Crystal record: Cd3Be2STe4 (Cm)

This crystal was modelled from Cd3Zn2STe4 (Cm; itself made from CdTe by substitution) by replacing Zn by Be.

HSE06: hybrid DFT (our DFT code), gave the structure
r2SCAN: meta-GGA DFT (our DFT code), relaxed for itself
PET-OMAD-S: machine-learned potential, relaxed for itself

Computing times, on virtual CPUs of a shared AMD EPYC server
Method | k-points | One run
HSE06 (our DFT code) | 4×4×4 | 72 s on 4 CPUs
r2SCAN (our DFT code) | 6×6×6 | 3.9 min on 1 CPU
r2SCAN+rVV10 (VASP) | 6×6×6 | not given
OFR2 (VASP) | 6×6×6 | not given
HSE12s (VASP) | 3×3×3 | not given
PET-OMAD-S | n/a | under 1 s on 1 CPU
One run is the wall time to compute the 10-atom cell from scratch, at fixed geometry with those k-points, plus any analysis of its bands, orbitals and charges, which differs between methods. Semilocal runs correct the energies, forces and stresses of HSE06 (our DFT code) for a coarse k-mesh, and a single run's time leaves them out.

Spin-orbit coupling is left out of the properties listed below, though the crystal holds Te. The formation energy's elemental references include the S8 molecule. The HSE06 k-mesh is coarse, which can put its gap about 0.05 eV off.

Monoclinic, Cm (No. 8), with a = 14.083 Å, b = 4.236 Å, c = 10.468 Å, β = 118.2°
S 2a (0.8001, 0, 0.4234)
Be 2a (0.0010, 0, 0.0040), 2a (0.7918, 0, 0.2201)
Cd 2a (0.6041, 0, 0.3757), 2a (0.2128, 0, 0.8331), 2a (0.3914, 0, 0.5755)
Te 2a (0.4226, 0, 0.8665), 2a (0.9704, 0, 0.2162), 2a (0.6085, 0, 0.6454), 2a (0.1974, 0, 0.0901)

At 0 K, PBEsol in our DFT code finds no imaginary vibration at the zone centre.

Band gap (eV): HSE06 gives 2.00, r2SCAN gives 1.61
Formation energy (eV/atom): HSE06 gives −0.568, r2SCAN gives −0.555, PET-OMAD-S gives −0.403
Volume per atom (Å³): HSE06 gives 27.51, r2SCAN gives 27.63, PET-OMAD-S gives 26.84
Bulk modulus (GPa): HSE06 gives 49, r2SCAN gives 49, PET-OMAD-S gives 49

In HSE06 the gap is direct. Local-orbital PBEsol in the program GPAW disagrees on the band gap, giving 1.07 eV. PBEsol+D3(BJ) in the program VASP disagrees on the band gap, giving 1.07 eV.